Crystal record: Ge2MnTe4 (C2/m)

Ge2MnTe4 was built from Sn2MnTe4 (C2/m) by replacing Sn by Ge.

Our DFT code relaxed the cell in r2SCAN, with our DFT code's soft PAW datasets, plane waves to 500 eV, Gaussian smearing of 0.1 eV. A copy was also relaxed with the hybrid HSE06 (our DFT code) and PBEsol (our DFT code).

Computing times, on virtual CPUs of a shared AMD EPYC server
Method | k-points | One run
r2SCAN (our DFT code) | 9×6×9 | 2.7 min on 2 CPUs
PBEsol (our DFT code) | 9×6×9 | 1.7 min on 2 CPUs
r2SCAN+rVV10 (our DFT code) | 9×6×9 | 60 s on 4 CPUs
MGGAC (VASP) | 9×6×9 | not given
HSE06 (our DFT code) | 7×5×7 | 67 s on 12 CPUs
HSE06 (VASP) | 5×3×5 | not given
PBEsol+DMFT (w2dynamics) | 8×6×8 | not given
One run is the wall time to compute the 7-atom cell from scratch, at fixed geometry with those k-points, plus any analysis of its bands, orbitals and charges, which differs between methods. DMFT's k-points and times are for primitive cells, which can have fewer atoms, and one run covers its bands and all the iterations of its loop.

r2SCAN tends to overstate a metal's moments. The formation energy's elemental references include antiferromagnetic fcc Mn. HSE06 tends to make a metal's bands too wide and its moments too large, so a GGA is often nearer to measurement. The density of states is a broadened average over interpolated bands, and can be 20% or more from the value at the Fermi level itself. Bulk Ge2MnTe4 was computed with parallel spins. At its relaxed geometry under PBEsol, the lower of two antiparallel starts ends within 15 meV per magnetic atom, so the true order is left open.

{"space_group": "C2/m (No. 12)", "abc_angstrom": [14.972, 3.987, 7.195], "angles": [90, 114.33, 90], "sites": [["Mn", "2a", 0, 0, 0], ["Ge", "4i", 0.2661, 0, 0.2974], ["Te", "4i", 0.1189, 0, 0.4528], ["Te", "4i", 0.3829, 0, 0.0352]]}

Property | Method and value
Formation energy (eV/atom) | r2SCAN gives −0.140, HSE06 gives −0.152, PBEsol gives −0.056
Spin moment per atom (μB) | r2SCAN gives 0.53, HSE06 gives 0.56, PBEsol gives 0.48
Volume per atom (Å³) | r2SCAN gives 27.95, HSE06 gives 27.89, PBEsol gives 25.78
Bulk modulus (GPa) | PBEsol gives 42
Density of states within 0.4 eV of E_F (states/eV per atom) | r2SCAN gives 0.40, HSE06 gives 0.30, PBEsol gives 0.44

It has no band gap in r2SCAN. It has none in HSE06 either. The hybrid HISS in our DFT code has no result, as its relaxation didn't settle in 14 steps. Dynamical mean-field theory (PBEsol+DMFT in w2dynamics; U = 6 eV and J = 0.76 eV on Mn d; a static U of 2 eV on Te p) describes the paramagnet at 600 K. Such results depend on U and J, and some true Mott insulators stay metals. The paramagnet is a metal whose carriers scatter off the localised d electrons of Mn, so no mass enhancement is given. It has unscreened d moments of up to 3.8 μB.

At 0 K, r2SCAN finds no imaginary vibration at the zone centre.